Relaxed structures: In3GaSe3S

One point defect at a time was put into In3GaSe3S: Ga vacancy; S-on-Se antisite (site 3 of 3). The perfect cell has 32 atoms. Its lattice was held, and the atoms relaxed.

A neutral Ga vacancy in In3GaSe3S (P3m1), 32-atom cell, spin-polarized, relaxed in PBE+D3(BJ) (GPAW):
{"group": "P3m1", "cell": {"a": 7.835, "c": 16.403}, "sites": [["Ga", "3d", 0.3332, 0.1666, 0.6697], ["In", "1b", "1/3", "2/3", 0.7552], ["In", "1c", "2/3", "1/3", 0.164], ["In", "1c", "2/3", "1/3", 0.335], ["In", "3d", 0.1671, 0.3341, 0.1644], ["In", "3d", 0.1672, 0.3345, 0.3349], ["In", "3d", 0.3397, 0.1699, 0.8302], ["S", "1b", "1/3", "2/3", 0.0927], ["S", "3d", 0.3324, 0.1662, 0.0933], ["Se", "1b", "1/3", "2/3", 0.4181], ["Se", "1c", "2/3", "1/3", 0.6011], ["Se", "1c", "2/3", "1/3", 0.9161], ["Se", "3d", 0.1797, 0.3594, 0.6241], ["Se", "3d", 0.1886, 0.3772, 0.883], ["Se", "3d", 0.3326, 0.1663, 0.4171]]}

A neutral S-on-Se antisite (site 3 of 3) in In3GaSe3S (P3m1), 32-atom cell, relaxed in PBE+D3(BJ) (GPAW):
{"group": "P3m1", "cell": {"a": 7.835, "c": 16.403}, "sites": [["Ga", "1c", "2/3", "1/3", 0.6687], ["Ga", "3d", 0.1663, 0.3326, 0.6694], ["In", "1a", 0, 0, 0.1606], ["In", "1a", 0, 0, 0.3302], ["In", "1c", "2/3", "1/3", 0.8278], ["In", "3d", 0.0003, 0.5001, 0.3305], ["In", "3d", 0.0005, 0.5002, 0.1611], ["In", "3d", 0.1651, 0.3302, 0.8289], ["S", "1a", 0, 0, 0.9003], ["S", "1c", "2/3", "1/3", 0.091], ["S", "3d", 0.1666, 0.3332, 0.0903], ["Se", "1a", 0, 0, 0.6001], ["Se", "1c", "2/3", "1/3", 0.4124], ["Se", "3d", 0.0005, 0.5003, 0.6006], ["Se", "3d", 0.1665, 0.333, 0.4124], ["Se", "3d", 0.5002, 0.0005, 0.9098]]}
